Relaxed structures: WMo9Ge6

In WMo9Ge6, one Mo atom in 18 (6-fold site) was replaced by V, Nb or Pb. All runs used one cell of 32 atoms, in which the atoms and the lattice relaxed.

WMo9Ge6 (C2), relaxed in HSE06:
{"group": "C2", "cell": {"a": 10.975, "b": 9.794, "c": 4.953, "beta": 116.82}, "sites": [["Ge", "2a", 0, 0.5001, 0], ["Ge", "2b", 0, 0.4999, 0.5], ["Ge", "4c", 0.1684, 0.8316, 0.9229], ["Ge", "4c", 0.1684, 0.1684, 0.4141], ["Mo", "2a", 0, 0.0001, 0], ["Mo", "4c", 0.0773, 0.7306, 0.3296], ["Mo", "4c", 0.0773, 0.2694, 0.8255], ["Mo", "4c", 0.2306, 0.5772, 0.9826], ["Mo", "4c", 0.2306, 0.4228, 0.4786], ["W", "2b", 0, 0.9999, 0.5]]}

WMo9Ge6 (C2), relaxed in HSEsol:
{"group": "C2", "cell": {"a": 10.907, "b": 9.735, "c": 4.919, "beta": 116.8}, "sites": [["Ge", "2a", 0, 0.5001, 0], ["Ge", "2b", 0, 0.4999, 0.5], ["Ge", "4c", 0.1685, 0.8315, 0.9227], ["Ge", "4c", 0.1685, 0.1685, 0.4144], ["Mo", "2a", 0, 0.0001, 0], ["Mo", "4c", 0.0771, 0.7303, 0.3292], ["Mo", "4c", 0.0771, 0.2697, 0.8255], ["Mo", "4c", 0.2303, 0.5771, 0.9822], ["Mo", "4c", 0.2303, 0.4229, 0.4785], ["W", "2b", 0, 0.9999, 0.5]]}

V substituting for Mo (6-fold site) in WMo9Ge6 (C2), 1 in 18, relaxed in r2SCAN:
32
Lattice="4.9146 -4.9143 2.4759 4.9146 4.9143 -2.4759 0 0.0015 9.9067" pbc="T T T"
Ge 6.543 3.28 -1.292
Ge 4.916 0 0
V 9.825 0 0
Mo 4.15 -2.262 1.23
Mo 7.179 -0.764 1.245
Mo 2.648 0.753 1.249
Ge 8.194 1.631 1.185
Mo 5.686 2.265 1.23
Ge 3.268 3.263 1.246
W 0.001 0.001 2.441
Ge 4.915 0.003 2.477
Mo 5.667 -2.265 3.722
Mo 2.651 -0.77 3.707
Mo 7.181 0.76 3.71
Ge 1.653 1.648 3.725
Mo 4.156 2.269 3.721
Mo 0.002 0.001 4.953
Ge 4.912 0.001 4.953
Mo 4.156 -2.267 6.186
Ge 1.653 -1.646 6.181
Mo 7.181 -0.758 6.197
Mo 2.651 0.772 6.199
Mo 5.667 2.267 6.185
Ge 4.915 -0.002 7.43
W 0.001 0.001 7.465
Ge 3.268 -3.262 8.661
Mo 5.686 -2.263 8.676
Ge 8.194 -1.629 8.722
Mo 2.648 -0.752 8.658
Mo 7.179 0.766 8.662
Mo 4.15 2.264 8.677
Ge 6.543 -3.278 11.198

V substituting for Mo (6-fold site) in WMo9Ge6 (C2), 1 in 18, relaxed in PBEsol:
32
Lattice="4.8904 -4.8902 2.4634 4.8904 4.8902 -2.4634 0 0.0011 9.8557" pbc="T T T"
Ge 6.517 3.259 -1.288
Ge 4.891 0 0
V 9.778 0 0
Mo 4.135 -2.246 1.225
Mo 7.139 -0.755 1.238
Mo 2.638 0.745 1.243
Ge 8.149 1.627 1.175
Mo 5.653 2.252 1.224
Ge 3.247 3.243 1.238
W 0.001 0 2.427
Ge 4.891 0.004 2.465
Mo 5.635 -2.251 3.704
Mo 2.64 -0.762 3.689
Mo 7.144 0.752 3.69
Ge 1.649 1.643 3.706
Mo 4.139 2.257 3.702
Mo 0.001 0.001 4.928
Ge 4.889 0.001 4.928
Ge 1.649 -1.642 6.149
Mo 4.139 -2.255 6.153
Mo 7.144 -0.751 6.165
Mo 2.64 0.763 6.167
Mo 5.635 2.252 6.152
W 0.001 0.001 7.428
Ge 4.891 -0.003 7.391
Ge 3.247 -3.242 8.617
Mo 5.653 -2.251 8.631
Mo 2.638 -0.744 8.613
Mo 7.139 0.756 8.618
Mo 4.135 2.248 8.631
Ge 8.149 -1.626 8.68
Ge 6.517 -3.257 11.143

V substituting for Mo (6-fold site) in WMo9Ge6 (C2), 1 in 18, relaxed in HSE06:
32
Lattice="4.8942 -4.8939 2.4632 4.8942 4.8939 -2.4632 0 0.0022 9.857" pbc="T T T"
Ge 6.517 3.266 -1.289
Ge 4.895 0 0
V 9.784 0 0
W 4.894 4.894 -0.036
Mo 4.129 -2.26 1.221
Mo 7.155 -0.765 1.239
Mo 2.63 0.754 1.246
Ge 8.159 1.626 1.178
Mo 5.665 2.261 1.223
Ge 3.253 3.25 1.246
Ge 4.896 0.002 2.464
Mo 5.647 -2.262 3.705
Mo 2.636 -0.77 3.687
Mo 7.157 0.761 3.691
Ge 1.646 1.642 3.711
Mo 4.134 2.264 3.702
Mo 0.004 0.001 4.929
Ge 4.892 0.001 4.929
Ge 1.646 -1.64 6.146
Mo 4.134 -2.262 6.155
Mo 7.157 -0.758 6.166
Mo 2.636 0.772 6.17
Mo 5.647 2.265 6.152
Ge 4.896 0 7.393
Ge 3.253 -3.248 8.612
Mo 5.665 -2.259 8.634
Mo 2.63 -0.751 8.612
Mo 7.155 0.768 8.618
Mo 4.129 2.262 8.636
Ge 8.159 -1.624 8.679
W 4.894 -4.891 9.893
Ge 6.517 -3.264 11.146

V substituting for Mo (6-fold site) in WMo9Ge6 (C2), 1 in 18, relaxed in HSEsol:
32
Lattice="4.8654 -4.8651 2.4463 4.8654 4.8651 -2.4463 0 0.0019 9.7887" pbc="T T T"
Ge 6.477 3.247 -1.278
Ge 4.867 0 0
V 9.727 0 0
Mo 4.103 -2.244 1.213
Mo 7.111 -0.762 1.232
Mo 2.618 0.749 1.235
Ge 8.111 1.615 1.168
Mo 5.633 2.244 1.215
Ge 3.234 3.23 1.234
Ge 4.867 0.002 2.447
Mo 5.614 -2.246 3.679
Mo 2.623 -0.766 3.662
Mo 7.111 0.756 3.667
Ge 1.638 1.632 3.687
Mo 4.112 2.248 3.676
W 4.866 -4.863 4.856
Mo 0.002 0.001 4.894
Ge 4.863 0.001 4.894
W 4.866 4.865 4.932
Mo 4.112 -2.246 6.113
Ge 1.638 -1.63 6.101
Mo 7.111 -0.754 6.122
Mo 2.623 0.768 6.127
Mo 5.614 2.248 6.11
Ge 4.867 0 7.342
Ge 3.234 -3.228 8.555
Mo 5.633 -2.242 8.574
Ge 8.111 -1.613 8.621
Mo 2.618 -0.747 8.554
Mo 7.111 0.764 8.557
Mo 4.103 2.245 8.576
Ge 6.477 -3.245 11.067

Nb substituting for Mo (6-fold site) in WMo9Ge6 (C2), 1 in 18, relaxed in r2SCAN:
32
Lattice="4.923 -4.923 2.4959 4.923 4.923 -2.4959 0 0.0009 9.9853" pbc="T T T"
Nb 0.002 0 0
Ge 4.923 0 0
Mo 4.172 -2.265 1.237
Ge 3.265 3.266 1.247
Ge 1.668 -1.665 1.268
Mo 7.188 -0.754 1.259
Mo 2.657 0.755 1.264
Mo 5.679 2.262 1.254
Ge 4.924 -0.005 2.499
Mo 2.659 -0.757 3.748
Mo 4.163 2.265 3.74
Ge 6.579 3.265 3.735
Ge 3.257 -3.257 3.756
Mo 5.679 -2.267 3.758
Mo 7.187 0.758 3.751
W 4.924 -4.92 5.009
Ge 4.921 0 4.993
Mo 9.843 0 4.993
W 4.924 4.921 4.976
Mo 4.163 -2.264 6.245
Mo 7.187 -0.757 6.234
Mo 2.659 0.758 6.237
Mo 5.679 2.268 6.227
Ge 3.257 3.258 6.23
Ge 6.579 -3.264 6.25
Ge 4.924 0.006 7.487
Ge 3.265 -3.265 8.738
Mo 5.679 -2.261 8.731
Mo 2.657 -0.754 8.721
Mo 7.188 0.755 8.727
Ge 1.668 1.666 8.717
Mo 4.172 2.266 8.748

Nb substituting for Mo (6-fold site) in WMo9Ge6 (C2), 1 in 18, relaxed in PBEsol:
32
Lattice="4.8985 -4.8984 2.4835 4.8985 4.8984 -2.4835 0 0.0007 9.9353" pbc="T T T"
Nb 0.002 0 0
Ge 4.897 0 0
Mo 4.158 -2.25 1.232
Mo 5.646 2.249 1.247
Ge 3.244 3.245 1.243
Ge 1.665 -1.661 1.255
Mo 7.148 -0.744 1.251
Mo 2.648 0.746 1.258
W 0 0.001 2.499
Ge 4.899 -0.004 2.487
Ge 3.238 -3.238 3.731
Mo 5.645 -2.253 3.74
Mo 2.647 -0.749 3.73
Mo 7.15 0.75 3.731
Mo 4.145 2.252 3.723
Ge 6.549 3.245 3.716
Ge 4.897 0 4.968
Mo 9.794 0 4.968
Ge 6.549 -3.245 6.219
Mo 4.145 -2.251 6.213
Mo 7.15 -0.75 6.205
Mo 2.647 0.75 6.205
Mo 5.645 2.253 6.195
Ge 3.238 3.238 6.204
W 0 0 7.437
Ge 4.899 0.005 7.449
Ge 3.244 -3.244 8.693
Mo 5.646 -2.248 8.688
Mo 2.648 -0.745 8.677
Mo 7.148 0.745 8.684
Ge 1.665 1.662 8.681
Mo 4.158 2.251 8.704

Nb substituting for Mo (6-fold site) in WMo9Ge6 (C2), 1 in 18, relaxed in HSE06:
32
Lattice="4.9029 -4.9029 2.4823 4.9029 4.9029 -2.4823 0 0.0018 9.9327" pbc="T T T"
Ge 4.9 0 0
Nb 9.803 0 0
Mo 4.152 -2.263 1.23
Mo 7.165 -0.754 1.25
Mo 5.656 2.258 1.244
Ge 1.663 -1.659 1.251
Mo 2.638 0.757 1.26
W 0 -0.001 2.5
Ge 4.904 -0.005 2.485
Ge 3.242 -3.24 3.737
Mo 5.662 -2.266 3.737
Ge 8.156 -1.648 3.732
Mo 2.644 -0.755 3.728
Mo 7.163 0.758 3.73
Mo 4.143 2.26 3.721
Ge 6.553 3.251 3.716
Mo 0.002 0.001 4.966
Ge 4.901 0.001 4.966
Ge 6.553 -3.249 6.217
Mo 4.143 -2.259 6.212
Mo 7.163 -0.756 6.203
Mo 2.644 0.757 6.205
Ge 8.156 1.65 6.201
Mo 5.662 2.268 6.195
Ge 3.242 3.242 6.196
W 0 0.003 7.433
Ge 4.904 0.007 7.448
Mo 5.656 -2.256 8.689
Mo 2.638 -0.756 8.673
Mo 7.165 0.756 8.683
Ge 1.663 1.661 8.682
Mo 4.152 2.265 8.703

Nb substituting for Mo (6-fold site) in WMo9Ge6 (C2), 1 in 18, relaxed in HSEsol:
32
Lattice="4.8735 -4.8736 2.4656 4.8735 4.8736 -2.4656 0 0.0013 9.8648" pbc="T T T"
Nb 0 0 0
Ge 4.872 0 0
Mo 4.124 -2.247 1.222
Ge 1.65 -1.648 1.248
Mo 7.12 -0.753 1.242
Mo 2.626 0.754 1.25
Mo 5.624 2.241 1.237
Ge 3.234 3.236 1.237
Ge 4.875 -0.006 2.468
Ge 3.223 -3.223 3.708
Mo 5.63 -2.25 3.713
Mo 2.63 -0.754 3.702
Mo 7.117 0.755 3.707
Mo 4.117 2.244 3.695
Ge 6.513 3.232 3.689
W 4.873 -4.871 4.948
Mo 0.001 0.001 4.932
Ge 4.87 0.001 4.932
W 4.873 4.872 4.916
Ge 6.513 -3.231 6.176
Mo 4.117 -2.243 6.17
Mo 7.117 -0.754 6.158
Mo 2.63 0.755 6.163
Mo 5.63 2.251 6.152
Ge 3.223 3.224 6.156
Ge 4.875 0.008 7.397
Ge 3.234 -3.234 8.628
Mo 5.624 -2.239 8.628
Mo 2.626 -0.753 8.615
Mo 7.12 0.754 8.623
Ge 1.65 1.649 8.616
Mo 4.124 2.248 8.642

Pb substituting for Mo (6-fold site) in WMo9Ge6 (C2), 1 in 18, relaxed in r2SCAN:
32
Lattice="4.8976 -4.8382 2.6145 4.8976 4.8382 -2.6145 0 0.0434 10.5406" pbc="T T T"
Mo 4.26 2.232 -1.066
Pb 0.114 0 0
Ge 5.032 0 0
W 4.919 4.764 0.106
Ge 3.18 3.144 1.321
Mo 2.708 0.607 1.428
Mo 5.598 2.159 1.526
Mo 7.082 -0.664 1.614
Ge 8.109 1.644 1.737
Ge 1.814 -1.779 1.814
Ge 4.833 -0.124 2.686
Mo 4.117 2.216 3.871
Ge 6.505 3.245 3.997
Mo 5.565 -2.231 4.114
Mo 2.656 -0.717 4.101
Mo 7.13 0.763 4.077
Ge 4.892 0.022 5.27
Mo 9.731 0.022 5.27
Mo 2.656 0.761 6.44
Mo 5.565 2.274 6.427
Ge 6.505 -3.202 6.544
Mo 7.13 -0.72 6.464
Mo 4.117 -2.172 6.669
Ge 4.833 0.168 7.855
Ge 1.814 1.823 8.726
Ge 8.109 -1.601 8.803
Mo 7.082 0.708 8.927
Mo 5.598 -2.116 9.015
Mo 2.708 -0.564 9.113
Ge 3.18 -3.1 9.22
W 4.919 -4.721 10.434
Mo 4.26 -2.189 11.606

Pb substituting for Mo (6-fold site) in WMo9Ge6 (C2), 1 in 18, relaxed in PBEsol:
32
Lattice="4.8769 -4.8423 2.5788 4.8769 4.8423 -2.5788 0 0.0242 10.3612" pbc="T T T"
Mo 4.227 2.211 -1.142
Pb 0.139 0 0
Ge 4.941 0 0
W 4.877 4.795 0.093
Mo 2.698 0.632 1.405
Mo 7.073 -0.671 1.48
Mo 5.567 2.18 1.456
Ge 8.064 1.653 1.598
Ge 1.773 -1.753 1.736
Ge 4.855 -0.086 2.632
Ge 8.043 -1.689 3.84
Mo 4.104 2.217 3.823
Ge 6.487 3.228 3.912
Mo 5.546 -2.23 4.016
Mo 2.653 -0.714 4.008
Mo 7.11 0.753 3.981
Ge 4.883 0.012 5.181
Mo 9.697 0.012 5.181
Mo 5.546 2.254 6.345
Ge 6.487 -3.204 6.449
Mo 7.11 -0.728 6.38
Mo 2.653 0.738 6.353
Mo 4.104 -2.193 6.538
Ge 8.043 1.713 6.521
Ge 4.855 0.11 7.729
Ge 1.773 1.777 8.625
Ge 8.064 -1.628 8.764
Mo 5.567 -2.156 8.906
Mo 7.073 0.695 8.881
Mo 2.698 -0.608 8.957
W 4.877 -4.771 10.269
Mo 4.227 -2.187 11.503

Pb substituting for Mo (6-fold site) in WMo9Ge6 (C2), 1 in 18, relaxed in HSE06:
32
Lattice="4.8851 -4.8175 2.5926 4.8851 4.8175 -2.5926 0 0.0509 10.4666" pbc="T T T"
Mo 4.257 2.24 -1.043
Pb 0.165 0 0
Ge 5.015 0 0
W 4.901 4.733 0.102
Ge 3.163 3.127 1.32
Mo 2.699 0.604 1.451
Mo 5.591 2.161 1.528
Mo 7.064 -0.662 1.6
Ge 8.093 1.631 1.693
Ge 1.822 -1.775 1.805
Ge 4.82 -0.119 2.665
Mo 4.09 2.224 3.848
Mo 7.12 0.775 4.048
Ge 6.477 3.239 3.977
Mo 5.542 -2.218 4.071
Mo 2.642 -0.713 4.09
Ge 4.883 0.025 5.233
Mo 9.699 0.025 5.233
Mo 7.12 -0.724 6.418
Mo 2.642 0.764 6.377
Mo 5.542 2.269 6.395
Ge 6.477 -3.188 6.489
Mo 4.09 -2.173 6.618
Ge 4.82 0.17 7.801
Ge 1.822 1.826 8.662
Ge 8.093 -1.58 8.774
Mo 5.591 -2.11 8.938
Mo 7.064 0.713 8.867
Mo 2.699 -0.553 9.016
Ge 3.163 -3.076 9.146
W 4.901 -4.682 10.364
Mo 4.257 -2.189 11.51

Pb substituting for Mo (6-fold site) in WMo9Ge6 (C2), 1 in 18, relaxed in HSEsol:
32
Lattice="4.8558 -4.8001 2.5645 4.8558 4.8001 -2.5645 0 0.0411 10.3355" pbc="T T T"
Mo 4.22 2.221 -1.081
Pb 0.172 0 0
Ge 4.957 0 0
W 4.862 4.731 0.095
Ge 3.146 3.12 1.294
Mo 2.686 0.61 1.421
Mo 7.037 -0.672 1.542
Mo 5.555 2.158 1.487
Ge 8.038 1.625 1.625
Ge 1.79 -1.753 1.763
Ge 4.811 -0.1 2.629
Mo 4.065 2.212 3.812
Ge 6.441 3.221 3.914
Mo 5.511 -2.214 4.004
Mo 2.634 -0.713 4.025
Mo 7.079 0.773 3.985
Ge 4.861 0.021 5.168
Mo 9.643 0.021 5.168
Mo 2.634 0.754 6.311
Mo 5.511 2.255 6.332
Ge 6.441 -3.18 6.422
Mo 7.079 -0.732 6.35
Mo 4.065 -2.171 6.524
Ge 4.811 0.141 7.706
Ge 1.79 1.794 8.572
Ge 8.038 -1.584 8.711
Mo 5.555 -2.116 8.849
Mo 7.037 0.713 8.794
Mo 2.686 -0.569 8.915
Ge 3.146 -3.079 9.042
W 4.862 -4.69 10.241
Mo 4.22 -2.18 11.417
